Crystal record: Ga2Al3P2As3 (Imm2)

The starting structure is that of AlAs (F-43m), with 2/5 of the As replaced by P and 2/5 of the Al replaced by Ga in one ordered arrangement.

Structure relaxed by PBE in the program Quantum ESPRESSO. Also run on that structure: the hybrid HSE06+D3(BJ) (VASP) and r2SCAN (GPAW). Relaxed separately: the machine-learned potential PET-OMAD-S+D3(BJ).

Computing times, on virtual CPUs of a shared server
Method | k-points | One run
PBE (Quantum ESPRESSO) | 7×7×7 | 3.6 min on 8 CPUs
r2SCAN (GPAW) | 7×7×7 | not given
HSE06+D3(BJ) (VASP) | 4×4×4 | not given
PET-OMAD-S+D3(BJ) | n/a | under 1 s on 1 CPU
One run is the wall time to compute the 10-atom cell from scratch, at fixed geometry with those k-points, plus any analysis of its bands, orbitals and charges, which differs between methods.

The formation energy's elemental references include orthorhombic P. In r2SCAN, the valence edge lies off the points of symmetry and was only roughly located, which at times puts the hole mass 10% or more off.

The crystal is orthorhombic (Imm2). Its primitive cell in extended XYZ format, in Å:
10
Lattice="-3.9927 0 0 0 0 -5.644 1.9964 -9.977 -2.822" pbc="T T T"
Al 0 -7.987 -5.705
Al 0 0 -5.601
Al -1.996 -1.99 -2.883
P -1.996 -8.018 -7.045
P 0 -1.959 -4.223
Ga 0 -3.917 -5.606
Ga -1.996 -6.06 -2.784
As -1.996 -3.984 -1.419
As 0 -5.994 -4.241
As -1.996 0 -1.411

Al has 2 As at 2.47 to 2.48 and 2 P at 2.39 to 2.40 Å; Ga has 3 As at 2.47 to 2.49 and 1 P at 2.40 Å.

Band gap (eV): PBE gives 1.36, HSE06+D3(BJ) gives 2.01, r2SCAN gives 1.69
Formation energy (eV/atom): PBE gives −0.477, PET-OMAD-S+D3(BJ) gives −0.374
Volume per atom (Å³): PBE gives 22.48, PET-OMAD-S+D3(BJ) gives 21.17
Bulk modulus (GPa): PET-OMAD-S+D3(BJ) gives 77
Harmonic-mean hole mass (m_e): r2SCAN gives 0.34

In PBE the gap is nearly direct; the valence edge is mainly As p.

At 0 K, PET-OMAD-S+D3(BJ) finds no imaginary vibration in a supercell of 80 atoms.